Relaxed structures from a DFT study of Mn on Hf's site in HfO2 (Pca21)

They can include metastable forms and reference structures, such as a clean host or a free molecule. Learned potentials proposed many of the starting structures, and made any amorphous part.

A periodic cell (Hf63MnO128, charge -2, atomic moments summing to 4.8 μB), relaxed in r2SCAN:
192
Lattice="0 10.0601 10.1175 0 10.0601 -10.1175 -10.4923 10.0601 0" pbc="T T T"
O -3.842 14.911 -8.85
O -6.456 15.275 -8.857
O -1.279 10.228 -8.838
O -9.057 19.876 -8.792
O -1.93 12.935 -8.283
O -7.155 17.932 -8.294
Hf -0.171 8.925 -7.618
Hf -2.779 11.215 -7.612
Hf -5.415 13.917 -7.589
Hf -8.049 16.272 -7.58
O -1.406 10.261 -6.314
O -4.044 14.904 -6.322
O -6.666 15.274 -6.324
O -9.29 19.925 -6.293
O -0.706 7.89 -5.77
O -3.319 12.23 -5.769
O -5.944 12.914 -5.784
O -8.571 17.26 -5.766
O -3.335 17.269 -5.781
O -5.956 17.949 -5.769
O -0.701 12.941 -5.727
O -8.545 22.271 -5.697
Hf -2.437 8.887 -5.06
Hf -5.065 11.235 -5.057
Hf -5.074 16.267 -5.054
Hf -7.705 18.952 -5.054
Hf -10.314 21.302 -5.052
Hf -7.695 13.913 -5.047
Hf -2.455 13.914 -5.047
Hf -10.324 16.267 -5.048
O -1.209 5.212 -3.791
O -3.822 9.876 -3.798
O -6.442 10.234 -3.803
O -1.204 10.251 -3.79
O -9.057 14.921 -3.799
O -3.827 14.911 -3.792
O -6.446 15.282 -3.793
O -1.203 15.274 -3.786
O -9.079 19.934 -3.779
O -3.832 19.931 -3.795
O -6.459 20.313 -3.792
O -9.076 24.968 -3.781
O -7.146 12.91 -3.265
O -1.912 17.926 -3.279
O -1.92 7.893 -3.243
O -4.535 12.235 -3.248
O -1.925 12.923 -3.231
O -9.794 17.272 -3.245
O -4.547 17.269 -3.247
O -7.174 17.952 -3.244
O -9.8 22.291 -3.22
O -7.173 22.989 -3.228
Hf -0.19 3.826 -2.487
Hf -2.799 6.207 -2.528
Hf -5.422 8.893 -2.521
Hf -0.174 8.891 -2.523
Hf -8.076 11.238 -2.491
Hf -2.796 11.234 -2.527
Hf -5.424 13.913 -2.524
Hf -0.177 13.922 -2.518
Hf -8.048 16.263 -2.524
Hf -2.794 16.275 -2.521
Hf -5.429 18.948 -2.524
Hf -8.05 21.301 -2.523
O -1.428 5.275 -1.26
O -4.031 9.874 -1.269
O -6.627 10.276 -1.266
O -1.418 10.255 -1.265
O -9.299 14.936 -1.271
O -4.043 14.904 -1.264
O -6.67 15.277 -1.267
O -1.425 15.273 -1.263
O -9.296 19.941 -1.262
O -4.093 19.946 -1.264
O -1.514 20.201 -1.339
O -6.688 20.305 -1.264
O -9.292 24.956 -1.257
O -0.758 2.918 -0.757
O -8.541 12.289 -0.785
O -3.34 7.217 -0.722
O -5.961 7.891 -0.727
O -0.706 7.905 -0.708
O -3.324 12.231 -0.717
O -5.923 12.937 -0.708
O -0.708 12.92 -0.711
O -8.586 17.277 -0.72
O -3.341 17.266 -0.725
O -5.964 17.944 -0.716
O -0.705 17.925 -0.709
O -8.578 22.295 -0.709
O -3.349 22.289 -0.715
O -5.961 22.98 -0.72
O -8.56 27.29 -0.68
Hf -2.425 3.841 0
Hf -5.08 6.213 0.006
Hf -7.731 8.922 -0.006
Hf -2.455 8.89 0.002
Hf -5.079 11.235 0
Hf -7.711 13.9 0
Hf -2.456 13.917 0.004
Hf -10.334 16.265 0.003
Hf -5.076 16.263 0.004
Hf -7.707 18.946 0.005
Hf -2.449 18.961 0.011
Hf -10.325 21.298 0.003
Hf -5.089 21.298 0.006
Hf -7.699 23.984 0.004
Hf -10.318 26.328 0.02
Mn -10.33 11.305 0.068
O -1.216 5.23 1.268
O -3.834 9.877 1.261
O -6.455 10.246 1.257
O -1.212 10.251 1.259
O -9.083 14.905 1.264
O -3.833 14.903 1.263
O -6.452 15.29 1.274
O -1.21 15.264 1.266
O -9.086 19.934 1.258
O -3.869 19.919 1.258
O -6.47 20.309 1.265
O -9.075 24.951 1.274
O -4.54 7.212 1.808
O -1.923 7.888 1.807
O -4.543 12.236 1.815
O -7.156 12.913 1.805
O -1.923 12.912 1.809
O -9.788 17.267 1.814
O -4.546 17.261 1.816
O -7.171 17.948 1.814
O -1.912 17.922 1.815
O -9.792 22.292 1.809
O -4.542 22.29 1.812
O -7.161 22.974 1.804
O -9.799 27.308 1.831
O -9.765 12.249 1.998
Hf -2.8 6.198 2.53
Hf -5.435 8.887 2.531
Hf -0.179 8.887 2.527
Hf -8.074 11.231 2.532
Hf -2.805 11.234 2.534
Hf -5.43 13.916 2.532
Hf -0.174 13.916 2.536
Hf -8.048 16.261 2.536
Hf -2.796 16.265 2.536
Hf -5.423 18.949 2.529
Hf -8.045 21.295 2.527
Hf -0.179 3.851 2.554
O -1.429 5.229 3.809
O -4.046 9.876 3.791
O -6.664 10.244 3.797
O -1.422 10.242 3.781
O -9.286 14.91 3.808
O -4.048 14.904 3.794
O -6.668 15.279 3.797
O -1.421 15.277 3.794
O -9.286 19.935 3.776
O -4.032 19.928 3.788
O -6.662 20.311 3.789
O -9.298 24.964 3.799
O -0.703 7.886 4.327
O -3.335 12.234 4.337
O -5.951 12.923 4.345
O -0.716 12.913 4.326
O -8.576 17.27 4.347
O -3.329 17.264 4.345
O -5.952 17.947 4.338
O -8.573 22.303 4.317
Hf -2.445 8.883 5.067
Hf -5.08 11.234 5.06
Hf -7.699 13.918 5.077
Hf -2.45 13.915 5.065
Hf -10.322 16.276 5.082
Hf -5.077 16.267 5.063
Hf -7.698 18.957 5.068
Hf -10.318 21.292 5.053
O -1.202 10.252 6.3
O -3.832 14.906 6.321
O -6.45 15.28 6.326
O -9.084 19.951 6.292
O -1.935 12.909 6.849
O -9.785 22.312 6.827
O -4.56 12.237 6.863
O -9.789 17.271 6.886
O -4.546 17.27 6.865
O -7.167 17.947 6.869
Hf -0.166 8.924 7.634
Hf -2.798 11.225 7.601
Hf -5.418 13.919 7.595
Hf -8.051 16.278 7.61
O -4.045 14.912 8.848
O -9.193 19.843 8.809
O -6.664 15.278 8.853

A periodic cell (Hf63MnO128, atomic moments summing to 2.9 μB), relaxed in r2SCAN:
192
Lattice="0 10.0601 10.1175 0 10.0601 -10.1175 -10.4923 10.0601 0" pbc="T T T"
O -1.1 10.314 -8.981
O -3.818 14.891 -8.861
O -6.452 15.281 -8.846
O -1.92 12.946 -8.254
O -7.179 17.969 -8.3
Hf -0.17 8.931 -7.638
Hf -2.786 11.249 -7.594
Hf -5.423 13.918 -7.574
Hf -8.046 16.269 -7.571
O -1.404 10.254 -6.372
O -4.045 14.902 -6.324
O -6.674 15.271 -6.315
O -9.272 19.937 -6.348
O -0.699 7.897 -5.792
O -3.329 12.226 -5.775
O -5.955 12.916 -5.762
O -0.704 12.917 -5.769
O -8.581 17.259 -5.769
O -3.344 17.267 -5.793
O -5.959 17.94 -5.782
O -8.583 22.309 -5.79
Hf -2.44 8.887 -5.072
Hf -5.078 16.261 -5.05
Hf -7.702 18.938 -5.054
Hf -10.318 21.291 -5.063
Hf -5.076 11.227 -5.049
Hf -7.707 13.909 -5.036
Hf -2.456 13.908 -5.047
Hf -10.335 16.272 -5.042
O -1.196 5.197 -3.766
O -3.832 9.863 -3.796
O -6.457 10.248 -3.782
O -1.213 10.241 -3.818
O -9.084 14.893 -3.777
O -3.833 14.9 -3.794
O -6.457 15.265 -3.788
O -1.205 15.255 -3.79
O -9.085 19.929 -3.804
O -3.838 19.918 -3.796
O -6.463 20.303 -3.791
O -9.077 24.962 -3.784
O -1.919 7.868 -3.265
O -7.179 17.935 -3.255
O -1.911 17.903 -3.308
O -9.798 22.287 -3.255
O -4.55 12.23 -3.244
O -7.19 12.91 -3.21
O -1.925 12.906 -3.244
O -9.791 17.258 -3.24
O -4.554 17.258 -3.249
O -7.178 22.974 -3.25
Hf -0.161 3.804 -2.491
Hf -2.784 6.18 -2.508
Hf -5.424 8.874 -2.521
Hf -0.186 8.879 -2.534
Hf -8.087 11.22 -2.487
Hf -2.807 11.229 -2.528
Hf -5.432 13.907 -2.519
Hf -0.178 13.909 -2.519
Hf -8.047 16.257 -2.523
Hf -2.797 16.264 -2.531
Hf -5.437 18.941 -2.521
Hf -8.054 21.292 -2.525
O -1.615 20.114 -1.41
O -4.059 9.873 -1.263
O -6.703 10.221 -1.257
O -1.433 10.23 -1.278
O -4.052 14.893 -1.259
O -6.663 15.278 -1.258
O -1.43 15.263 -1.262
O -9.312 19.928 -1.266
O -4.143 19.953 -1.255
O -6.712 20.298 -1.257
O -9.293 24.968 -1.256
O -1.41 5.116 -1.235
O -9.279 14.874 -1.24
O -3.324 7.19 -0.719
O -5.955 7.882 -0.706
O -0.723 7.853 -0.738
O -3.34 12.234 -0.719
O -5.984 12.9 -0.715
O -0.717 12.909 -0.716
O -8.585 17.252 -0.717
O -3.346 17.271 -0.743
O -5.975 17.935 -0.718
O -0.723 17.907 -0.718
O -8.588 22.302 -0.723
O -3.332 22.281 -0.712
O -5.965 22.977 -0.724
O -8.589 27.357 -0.741
O -0.624 2.682 -0.631
O -8.581 12.2 -0.598
Hf -2.429 3.788 0.044
Hf -5.071 6.189 -0.002
Hf -7.706 8.883 0.016
Hf -2.456 8.878 0.002
Hf -5.076 11.234 0.011
Hf -7.688 13.945 0.035
Hf -2.459 13.915 0.008
Hf -10.318 16.256 0.015
Hf -5.07 16.269 -0.001
Hf -7.709 18.937 0.009
Hf -2.463 18.954 -0.011
Hf -10.324 21.294 0.003
Hf -5.098 21.299 0.012
Hf -7.704 23.98 0.007
Hf -10.325 26.326 0.006
Mn -10.091 11.339 0.198
O -9.057 9.972 1.239
O -1.208 10.244 1.25
O -1.197 5.223 1.282
O -3.826 9.873 1.264
O -6.437 10.251 1.277
O -9.071 14.914 1.29
O -3.822 14.918 1.271
O -6.448 15.281 1.269
O -1.205 15.292 1.276
O -9.076 19.939 1.268
O -3.805 19.955 1.266
O -6.448 20.299 1.271
O -9.074 24.972 1.278
O -4.545 7.198 1.805
O -1.918 7.883 1.801
O -4.54 12.244 1.806
O -9.786 12.253 1.81
O -7.158 12.937 1.835
O -1.916 12.921 1.813
O -9.78 17.274 1.803
O -4.526 17.279 1.8
O -7.159 17.947 1.821
O -1.907 17.99 1.827
O -9.787 22.298 1.812
O -4.538 22.304 1.816
O -7.16 22.97 1.806
O -9.765 27.365 1.785
Hf -2.801 6.203 2.532
Hf -5.407 8.88 2.538
Hf -0.176 8.89 2.529
Hf -2.796 11.237 2.534
Hf -5.405 13.928 2.548
Hf -0.174 13.917 2.543
Hf -2.786 16.284 2.541
Hf -5.41 18.95 2.541
Hf -8.042 21.296 2.538
Hf -0.18 3.893 2.563
Hf -7.993 11.25 2.559
Hf -8.042 16.281 2.556
O -1.427 5.218 3.804
O -4.04 9.88 3.791
O -6.655 10.247 3.804
O -1.415 10.248 3.773
O -9.293 14.923 3.815
O -4.035 14.913 3.801
O -6.66 15.282 3.8
O -1.421 15.278 3.81
O -9.283 19.929 3.802
O -4.031 19.935 3.792
O -6.658 20.31 3.799
O -9.296 24.971 3.804
O -0.709 7.882 4.313
O -3.329 12.237 4.344
O -5.957 12.914 4.339
O -0.706 12.911 4.343
O -3.331 17.27 4.338
O -5.948 17.95 4.344
O -8.573 22.295 4.334
O -8.575 17.272 4.354
Hf -2.445 8.882 5.058
Hf -5.074 11.234 5.071
Hf -7.697 13.926 5.073
Hf -2.442 13.91 5.083
Hf -10.33 16.287 5.096
Hf -5.068 16.269 5.076
Hf -7.694 18.955 5.076
Hf -10.32 21.287 5.061
O -1.202 10.244 6.283
O -3.822 14.903 6.327
O -6.452 15.273 6.325
O -9.072 19.92 6.356
O -4.561 12.24 6.859
O -1.912 12.903 6.895
O -9.795 17.267 6.882
O -4.533 17.252 6.885
O -7.156 17.936 6.865
O -9.777 22.292 6.854
Hf -0.211 8.916 7.634
Hf -2.817 11.216 7.594
Hf -5.423 13.916 7.596
Hf -8.056 16.271 7.592
O -4.045 14.894 8.851
O -6.674 15.281 8.858
O -9.411 20.049 8.902

A periodic cell (Hf31MnO64, charge +3), relaxed in HSE06:
96
Lattice="10.4923 0 0 5.2462 -10.0601 0 5.2462 0 -10.1175" pbc="T T T"
Hf 15.933 -8.853 -10.064
Hf 13.313 -6.19 -10.074
Mn 10.844 -8.825 -9.965
Hf 18.397 -6.176 -10.021
Hf 8.137 -1.285 -10.009
O 20.192 -9.811 -9.183
O 14.672 -9.925 -8.831
O 11.899 -5.235 -8.813
O 17.125 -5.187 -8.818
O 9.267 -4.843 -8.838
O 14.511 -4.817 -8.841
O 6.806 -0.167 -8.84
O 12.083 -0.077 -8.8
O 11.244 -7.914 -8.508
O 11.276 -2.801 -8.414
O 16.482 -7.785 -8.323
O 8.653 -7.225 -8.344
O 13.86 -7.204 -8.302
O 6.014 -2.834 -8.334
O 8.668 -2.191 -8.251
O 13.888 -2.092 -8.325
Hf 13.065 -8.909 -7.574
Hf 12.961 -3.795 -7.577
Hf 5.159 -1.179 -7.607
Hf 18.146 -8.753 -7.468
Hf 15.542 -6.157 -7.528
Hf 10.321 -6.136 -7.536
Hf 7.707 -3.84 -7.541
Hf 10.425 -1.19 -7.515
O 9.125 -9.838 -6.475
O 14.368 -9.857 -6.316
O 6.465 -5.191 -6.304
O 11.705 -5.159 -6.299
O 9.108 -4.84 -6.324
O 14.312 -4.814 -6.308
O 6.505 -0.171 -6.339
O 11.715 -0.129 -6.234
O 12.353 -7.829 -5.899
O 9.743 -7.215 -5.827
O 7.156 -2.845 -5.782
O 12.38 -2.782 -5.831
O 9.793 -2.158 -5.774
O 4.544 -2.117 -5.805
O 7.118 -7.845 -5.719
O 15.017 -7.185 -5.744
Hf 10.664 -8.886 -5.087
Hf 5.395 -3.794 -5.058
Hf 8.036 -1.161 -5.066
Hf 13.287 -1.134 -5.056
Hf 15.872 -8.865 -4.973
Hf 8.05 -6.173 -5.038
Hf 13.253 -6.196 -5.05
Hf 10.674 -3.813 -5.004
O 14.481 -9.869 -3.816
O 9.242 -9.836 -3.837
O 6.622 -5.218 -3.8
O 11.908 -5.207 -3.765
O 9.271 -4.859 -3.798
O 14.503 -4.805 -3.801
O 6.612 -0.208 -3.801
O 11.879 -0.204 -3.648
O 11.182 -7.861 -3.32
O 13.846 -7.221 -3.253
O 3.322 -2.2 -3.323
O 8.594 -2.232 -3.314
O 5.941 -7.88 -3.168
O 8.543 -7.189 -3.23
O 5.95 -2.869 -3.244
O 11.197 -2.87 -3.209
Hf 5.083 -6.139 -2.655
Hf 7.697 -8.851 -2.494
Hf 12.887 -8.896 -2.549
Hf 10.32 -6.202 -2.529
Hf 7.699 -3.875 -2.548
Hf 12.934 -3.843 -2.505
Hf 5.015 -1.187 -2.542
Hf 10.202 -1.178 -2.507
O 8.754 -0.079 -1.429
O 8.904 -10.011 -1.273
O 9.074 -4.847 -1.257
O 6.438 -5.357 -1.242
O 11.674 -5.207 -1.226
O 3.836 -5.099 -1.238
O 6.268 -0.177 -1.217
O 6.082 -9.926 -1.074
O 9.748 -7.256 -0.767
O 7.148 -2.928 -0.764
O 4.508 -2.324 -0.787
O 12.462 -7.865 -0.74
O 1.891 -2.814 -0.74
O 9.775 -2.17 -0.707
O 4.695 -7.765 -0.577
O 7.222 -8.011 -0.518
Hf 5.426 -3.933 -0.003
Hf 10.638 -3.838 0
Hf 7.941 -1.25 -0.028

A periodic cell (Hf31MnO64, charge +1, net moment 2 μB), relaxed in HSE06:
96
Lattice="10.4923 0 0 5.2462 -10.0601 0 5.2462 0 -10.1175" pbc="T T T"
Hf 15.914 -8.878 -10.097
Hf 13.289 -6.187 -10.079
Hf 10.671 -3.878 -10.112
Hf 8.057 -1.211 -10.105
Hf 18.461 -6.189 -10.037
Mn 10.96 -8.926 -9.869
O 19.956 -9.836 -9.002
O 14.58 -9.877 -8.857
O 6.72 -0.1 -8.867
O 11.91 -5.211 -8.823
O 17.148 -5.188 -8.828
O 9.284 -4.829 -8.842
O 14.528 -4.83 -8.84
O 11.974 -0.142 -8.845
O 11.222 -2.833 -8.353
O 11.197 -7.901 -8.318
O 16.476 -7.838 -8.335
O 8.586 -7.165 -8.284
O 13.842 -7.182 -8.287
O 5.987 -2.808 -8.345
O 8.588 -2.146 -8.307
O 13.841 -2.13 -8.303
Hf 18.222 -8.846 -7.587
Hf 10.321 -6.177 -7.554
Hf 15.573 -6.184 -7.552
Hf 7.709 -3.828 -7.559
Hf 12.949 -3.823 -7.566
Hf 10.363 -1.165 -7.58
Hf 5.087 -1.145 -7.616
Hf 13.008 -8.854 -7.542
O 9.098 -9.857 -6.373
O 14.36 -9.861 -6.335
O 6.455 -5.193 -6.308
O 11.699 -5.195 -6.299
O 9.079 -4.844 -6.313
O 14.32 -4.829 -6.31
O 6.484 -0.177 -6.349
O 11.725 -0.175 -6.31
O 7.162 -7.876 -5.801
O 12.403 -7.874 -5.783
O 9.782 -7.199 -5.77
O 15.029 -7.195 -5.768
O 7.153 -2.846 -5.786
O 12.396 -2.835 -5.787
O 9.787 -2.175 -5.814
O 4.534 -2.146 -5.8
Hf 10.654 -8.897 -5.063
Hf 15.917 -8.885 -5.05
Hf 5.406 -3.815 -5.058
Hf 8.051 -1.167 -5.071
Hf 13.284 -1.155 -5.057
Hf 8.038 -6.209 -5.039
Hf 13.275 -6.189 -5.04
Hf 10.658 -3.832 -5.018
O 9.256 -9.862 -3.805
O 14.518 -9.869 -3.837
O 6.639 -5.216 -3.786
O 11.907 -5.221 -3.769
O 9.276 -4.865 -3.787
O 14.527 -4.833 -3.793
O 6.637 -0.208 -3.81
O 11.896 -0.198 -3.743
O 5.958 -7.874 -3.269
O 11.176 -7.888 -3.268
O 3.323 -2.196 -3.282
O 8.591 -2.214 -3.316
O 8.534 -7.207 -3.209
O 13.845 -7.207 -3.231
O 5.946 -2.864 -3.246
O 11.198 -2.867 -3.225
Hf 12.925 -8.904 -2.554
Hf 5.098 -6.182 -2.603
Hf 7.64 -8.891 -2.477
Hf 10.304 -6.216 -2.521
Hf 12.935 -3.865 -2.51
Hf 7.704 -3.846 -2.533
Hf 5.043 -1.177 -2.537
Hf 10.279 -1.141 -2.493
O 14.128 -10.044 -1.407
O 8.998 -9.926 -1.269
O 9.056 -4.857 -1.252
O 6.349 -0.162 -1.258
O 6.429 -5.298 -1.236
O 11.672 -5.223 -1.234
O 3.83 -5.018 -1.247
O 1.054 -0.079 -1.168
O 4.504 -2.241 -0.757
O 12.485 -7.879 -0.726
O 9.757 -7.231 -0.728
O 1.91 -2.855 -0.738
O 7.149 -2.872 -0.746
O 9.762 -2.211 -0.739
O 7.125 -7.943 -0.565
O 4.672 -7.549 -0.628
Hf 10.643 -3.844 0.001
Hf 8.034 -1.172 -0.019

A periodic cell (Hf31MnO64, net moment 3 μB), relaxed in HSE06:
96
Lattice="10.4923 0 0 5.2462 -10.0601 0 5.2462 0 -10.1175" pbc="T T T"
Hf 15.893 -8.88 -10.109
Hf 18.56 -6.271 -10.074
Hf 13.292 -6.172 -10.083
Hf 10.668 -3.86 -10.113
Hf 8.017 -1.182 -10.105
Mn 10.893 -8.779 -9.922
O 19.889 -9.794 -8.986
O 14.545 -9.872 -8.855
O 11.939 -0.161 -8.853
O 6.674 -0.077 -8.884
O 11.917 -5.196 -8.823
O 17.176 -5.217 -8.847
O 9.298 -4.822 -8.829
O 14.54 -4.828 -8.837
O 11.199 -7.866 -8.328
O 16.46 -7.869 -8.319
O 8.581 -7.167 -8.257
O 13.836 -7.182 -8.291
O 5.985 -2.815 -8.346
O 11.222 -2.834 -8.336
O 8.571 -2.146 -8.312
O 13.838 -2.122 -8.293
Hf 12.993 -8.865 -7.56
Hf 18.217 -8.869 -7.6
Hf 15.586 -6.194 -7.566
Hf 7.702 -3.845 -7.574
Hf 12.957 -3.821 -7.561
Hf 10.346 -1.167 -7.591
Hf 5.087 -1.127 -7.641
Hf 10.319 -6.158 -7.549
O 9.102 -9.861 -6.37
O 6.479 -0.179 -6.353
O 14.35 -9.869 -6.338
O 6.453 -5.205 -6.31
O 11.703 -5.191 -6.301
O 9.071 -4.844 -6.305
O 14.325 -4.837 -6.303
O 11.725 -0.188 -6.322
O 7.173 -7.89 -5.792
O 12.405 -7.874 -5.793
O 9.791 -7.198 -5.764
O 15.035 -7.209 -5.78
O 7.157 -2.859 -5.783
O 12.405 -2.845 -5.776
O 4.547 -2.157 -5.802
O 9.791 -2.176 -5.816
Hf 10.663 -8.894 -5.06
Hf 15.92 -8.896 -5.058
Hf 8.05 -1.18 -5.063
Hf 13.3 -1.166 -5.065
Hf 8.034 -6.216 -5.03
Hf 13.297 -6.203 -5.031
Hf 5.408 -3.839 -5.038
Hf 10.657 -3.834 -5.016
O 9.266 -9.872 -3.806
O 14.532 -9.877 -3.836
O 6.653 -5.226 -3.773
O 11.914 -5.224 -3.781
O 9.287 -4.873 -3.783
O 14.542 -4.867 -3.765
O 6.648 -0.206 -3.808
O 11.906 -0.208 -3.766
O 5.957 -7.89 -3.271
O 11.175 -7.892 -3.269
O 3.331 -2.202 -3.282
O 8.595 -2.225 -3.319
O 8.54 -7.214 -3.208
O 13.828 -7.218 -3.229
O 5.95 -2.863 -3.242
O 11.2 -2.873 -3.227
Hf 7.642 -8.904 -2.49
Hf 12.924 -8.909 -2.532
Hf 5.089 -6.254 -2.49
Hf 10.315 -6.219 -2.516
Hf 7.704 -3.859 -2.53
Hf 12.947 -3.876 -2.513
Hf 5.049 -1.183 -2.53
Hf 10.287 -1.151 -2.487
O 8.874 -0.015 -1.414
O 8.998 -9.916 -1.267
O 11.701 -5.232 -1.253
O 9.077 -4.848 -1.252
O 6.343 -0.169 -1.257
O 6.463 -5.251 -1.236
O 3.839 -4.947 -1.233
O 1.059 -0.06 -1.207
O 12.404 -7.895 -0.724
O 9.746 -7.221 -0.724
O 7.149 -2.86 -0.743
O 1.909 -2.841 -0.749
O 4.503 -2.213 -0.738
O 9.777 -2.214 -0.718
O 7.14 -7.925 -0.592
O 4.629 -7.392 -0.628
Hf 10.672 -3.865 -0.005
Hf 8.031 -1.174 -0.014

A periodic cell (Hf31MnO64, charge -1, net moment 4 μB), relaxed in HSE06:
96
Lattice="10.4923 0 0 5.2462 -10.0601 0 5.2462 0 -10.1175" pbc="T T T"
Hf 13.268 -6.214 -10.098
Hf 18.549 -6.249 -10.085
Hf 10.657 -3.854 -10.112
Hf 15.917 -3.87 -10.114
Mn 10.756 -8.748 -9.944
O 19.803 -9.781 -8.953
O 14.515 -9.87 -8.87
O 11.905 -0.179 -8.875
O 6.626 -0.092 -8.904
O 11.907 -5.202 -8.836
O 17.151 -5.221 -8.839
O 9.276 -4.813 -8.839
O 14.522 -4.83 -8.841
O 16.447 -7.884 -8.314
O 8.568 -7.158 -8.255
O 13.833 -7.189 -8.299
O 5.956 -2.828 -8.324
O 11.206 -2.846 -8.323
O 8.553 -2.141 -8.298
O 13.826 -2.124 -8.305
O 11.226 -7.842 -8.082
Hf 5.085 -1.108 -7.656
Hf 12.943 -8.863 -7.572
Hf 18.207 -8.878 -7.623
Hf 15.577 -6.197 -7.578
Hf 7.695 -3.84 -7.582
Hf 12.954 -3.831 -7.577
Hf 10.319 -1.165 -7.606
Hf 10.317 -6.169 -7.536
O 9.104 -9.852 -6.367
O 11.728 -0.188 -6.36
O 14.353 -9.868 -6.344
O 6.45 -5.207 -6.31
O 11.714 -5.2 -6.297
O 9.067 -4.829 -6.296
O 14.326 -4.832 -6.311
O 6.479 -0.198 -6.347
O 7.177 -7.891 -5.795
O 15.048 -7.192 -5.776
O 7.163 -2.863 -5.773
O 12.411 -2.85 -5.778
O 4.551 -2.156 -5.807
O 9.801 -2.171 -5.804
O 12.463 -7.923 -5.686
O 9.8 -7.169 -5.708
Hf 10.678 -8.882 -5.067
Hf 15.921 -8.899 -5.082
Hf 8.054 -1.176 -5.07
Hf 13.306 -1.163 -5.082
Hf 8.031 -6.215 -5.027
Hf 13.303 -6.203 -5.027
Hf 5.41 -3.84 -5.047
Hf 10.663 -3.842 -5.023
O 9.275 -9.877 -3.816
O 14.533 -9.874 -3.837
O 6.659 -5.221 -3.772
O 11.916 -5.223 -3.776
O 9.29 -4.863 -3.776
O 14.547 -4.864 -3.77
O 6.654 -0.208 -3.807
O 11.902 -0.181 -3.841
O 5.946 -7.903 -3.264
O 3.328 -2.19 -3.277
O 8.59 -2.215 -3.307
O 11.172 -7.91 -3.235
O 8.539 -7.209 -3.202
O 13.823 -7.204 -3.212
O 5.949 -2.862 -3.244
O 11.205 -2.872 -3.228
Hf 7.647 -8.927 -2.499
Hf 12.944 -8.912 -2.534
Hf 5.084 -6.254 -2.481
Hf 10.309 -6.226 -2.514
Hf 7.705 -3.856 -2.524
Hf 12.95 -3.866 -2.504
Hf 5.064 -1.173 -2.537
Hf 10.32 -1.151 -2.503
O 14.217 -10.013 -1.386
O 9.085 -9.863 -1.272
O 11.696 -5.245 -1.254
O 9.065 -4.857 -1.25
O 1.29 -0.303 -1.33
O 6.408 -0.188 -1.271
O 6.454 -5.233 -1.24
O 3.838 -4.907 -1.245
O 12.405 -7.904 -0.716
O 9.753 -7.21 -0.708
O 1.942 -2.91 -0.692
O 7.154 -2.854 -0.734
O 4.513 -2.189 -0.741
O 9.787 -2.208 -0.723
O 7.091 -7.932 -0.645
O 4.566 -7.293 -0.64
Hf 10.651 -8.893 -0.009
Hf 2.757 -1.153 -0.026
Hf 8.046 -1.156 -0.028

A periodic cell (Hf31MnO64, charge -2, net moment 5 μB), relaxed in HSE06:
96
Lattice="10.4923 0 0 5.2462 -10.0601 0 5.2462 0 -10.1175" pbc="T T T"
Hf 15.915 -3.869 -10.104
Hf 10.652 -3.844 -10.116
Hf 13.298 -1.158 -10.113
Mn 10.656 -8.809 -10.044
O 14.507 -9.871 -8.864
O 11.898 -5.222 -8.852
O 9.274 -4.834 -8.852
O 11.866 -0.208 -8.868
O 19.708 -9.891 -8.844
O 17.142 -5.231 -8.844
O 14.524 -4.843 -8.844
O 6.672 -0.244 -8.796
O 16.444 -7.905 -8.299
O 8.568 -7.186 -8.287
O 13.829 -7.209 -8.315
O 5.942 -2.873 -8.292
O 11.2 -2.867 -8.298
O 8.582 -2.186 -8.299
O 13.826 -2.192 -8.299
O 11.22 -7.877 -8.129
Hf 12.914 -8.892 -7.589
Hf 18.21 -8.909 -7.622
Hf 10.32 -6.209 -7.57
Hf 15.57 -6.21 -7.593
Hf 7.693 -3.86 -7.588
Hf 12.947 -3.864 -7.583
Hf 10.307 -1.174 -7.604
Hf 5.079 -1.137 -7.62
O 9.098 -9.857 -6.318
O 14.342 -9.878 -6.336
O 6.453 -5.222 -6.317
O 11.71 -5.221 -6.31
O 9.075 -4.835 -6.31
O 14.332 -4.841 -6.32
O 6.461 -0.199 -6.295
O 11.726 -0.202 -6.35
O 7.182 -7.895 -5.792
O 15.043 -7.198 -5.786
O 7.171 -2.863 -5.772
O 12.421 -2.866 -5.763
O 4.548 -2.166 -5.775
O 9.8 -2.169 -5.783
O 12.45 -7.92 -5.704
O 9.804 -7.178 -5.734
Hf 15.926 -8.896 -5.083
Hf 8.052 -1.172 -5.053
Hf 13.3 -1.167 -5.059
Hf 10.673 -8.881 -5.048
Hf 8.04 -6.213 -5.042
Hf 13.299 -6.207 -5.043
Hf 5.42 -3.853 -5.05
Hf 10.665 -3.85 -5.041
O 9.287 -9.881 -3.796
O 14.538 -9.862 -3.817
O 6.679 -5.197 -3.793
O 11.909 -5.218 -3.788
O 9.292 -4.844 -3.786
O 14.535 -4.847 -3.787
O 6.668 -0.194 -3.781
O 11.896 -0.177 -3.829
O 5.952 -7.873 -3.295
O 8.583 -2.186 -3.276
O 11.185 -7.9 -3.225
O 8.579 -7.204 -3.247
O 13.811 -7.196 -3.245
O 11.192 -2.858 -3.234
O 5.946 -2.85 -3.246
O 3.322 -2.168 -3.246
Hf 7.657 -8.886 -2.494
Hf 12.956 -8.896 -2.515
Hf 5.07 -6.231 -2.485
Hf 10.318 -6.211 -2.522
Hf 7.702 -3.846 -2.521
Hf 12.939 -3.849 -2.515
Hf 5.072 -1.162 -2.518
Hf 10.331 -1.139 -2.491
O 14.245 -9.977 -1.339
O 9.099 -9.842 -1.266
O 6.451 -5.189 -1.265
O 11.712 -5.23 -1.266
O 3.837 -4.791 -1.263
O 9.075 -4.846 -1.263
O 1.296 -0.276 -1.31
O 6.43 -0.18 -1.262
O 7.194 -7.84 -0.781
O 4.502 -7.144 -0.752
O 12.412 -7.908 -0.701
O 9.813 -7.176 -0.702
O 1.928 -2.89 -0.686
O 7.155 -2.849 -0.723
O 4.534 -2.15 -0.713
O 9.791 -2.198 -0.711
Hf 10.65 -8.888 -0.003
Hf 8.023 -6.221 -0.003
Hf 13.321 -6.22 -0.005
Hf 2.754 -1.139 -0.009
